Relaxed structures: K3Li3PAs

Biaxial strain was applied to K3Li3PAs in the (0001) plane. Positive strain is tensile. The atoms and the rest of the lattice relaxed, so that the only stress is the imposed one.

K3Li3PAs (R3m), -0.8% biaxial strain in the (0001) plane, relaxed in PBEsol (VASP):
{"group": "R3m", "cell": {"a": 5.809, "c": 21.792}, "sites": [["As", "3a", 0, 0, 0.7475], ["K", "3a", 0, 0, 0.1047], ["K", "3a", 0, 0, 0.5005], ["K", "3a", 0, 0, 0.8987], ["Li", "9b", 0.0041, 0.5021, 0.9985], ["P", "3a", 0, 0, 0.253]]}

K3Li3PAs (R3m), +0.8% biaxial strain in the (0001) plane, relaxed in PBEsol (VASP):
{"group": "R3m", "cell": {"a": 5.903, "c": 21.584}, "sites": [["As", "3a", 0, 0, 0.2528], ["K", "3a", 0, 0, 0.1009], ["K", "3a", 0, 0, 0.4997], ["K", "3a", 0, 0, 0.8956], ["Li", "9b", 0.1688, 0.3376, 0.3348], ["P", "3a", 0, 0, 0.7466]]}

K3Li3PAs (R3m), +1.6% biaxial strain in the (0001) plane, relaxed in PBEsol (VASP):
{"group": "R3m", "cell": {"a": 5.95, "c": 21.48}, "sites": [["As", "3a", 0, 0, 0.747], ["K", "3a", 0, 0, 0.1042], ["K", "3a", 0, 0, 0.5003], ["K", "3a", 0, 0, 0.8994], ["Li", "9b", 0.0044, 0.5022, 0.9985], ["P", "3a", 0, 0, 0.2536]]}

K3Li3PAs (R3m), +1.6% biaxial strain in the (0001) plane, other dimensions held, relaxed in PBEsol (VASP):
{"group": "R3m", "cell": {"a": 5.95, "c": 21.688}, "sites": [["As", "3a", 0, 0, 0.7468], ["K", "3a", 0, 0, 0.1047], ["K", "3a", 0, 0, 0.5002], ["K", "3a", 0, 0, 0.8989], ["Li", "9b", 0.0044, 0.5022, 0.9985], ["P", "3a", 0, 0, 0.2538]]}
